SnPbCl4 (P2/m)

This crystal was modelled from PbI2 (P-3m1) by replacing 50% of the Pb by Sn in an ordered pattern, then replacing I by Cl.

Method
Quantum ESPRESSO relaxed the cell in rev-vdW-DF2, with GBRV 1.5 ultrasoft PBE pseudopotentials, cutoffs of 60 Ry for the orbitals and 480 Ry for the density, and Gaussian smearing of 0.02 eV. That geometry also served for r2SCAN (GPAW).

Computing times, on virtual CPUs of a shared server
Method | k-points | One run
rev-vdW-DF2 (Quantum ESPRESSO) | 4×7×4 | 3.6 min on 8 CPUs
r2SCAN (GPAW) | 4×7×4 | not given
One run is the wall time to compute the 6-atom cell from scratch, at fixed geometry with those k-points, plus any analysis of its bands, orbitals and charges, which differs between methods.

A machine-learned potential finds that this structure, once disturbed, distorts and gains at least 53 meV per atom. Spin-orbit coupling is left out of the properties listed below, though the crystal holds Pb.

Structure
The crystal is monoclinic (P2/m). Its primitive cell in fractional coordinates:
a, b, c = 5.714, 4.299, 7.445 Å; α, β, γ = 90°, 90°, 90°
Cl 0.2645 0 0.3296
Cl 0.2608 0.5 0.8372
Cl 0.7392 0.5 0.1628
Cl 0.7355 0 0.6704
Sn 0 0 0
Pb 0 0.5 0.5

Sn has 6 Cl at 2.88 Å; Pb has 6 Cl at 2.92 Å.

Properties
Property | rev-vdW-DF2 | r2SCAN
Band gap (eV) | 2.17 | 2.52
Formation energy (eV/atom) | −1.200 | n/a
Volume per atom (Å³) | 30.48 | n/a
Harmonic-mean electron mass (m_e) | 0.535 | 0.552
Harmonic-mean hole mass (m_e) | 1.18 | 1.27

In rev-vdW-DF2 the gap is indirect; the valence edge is mainly Cl p and Sn s; the conduction edge is mainly Pb p and Sn p.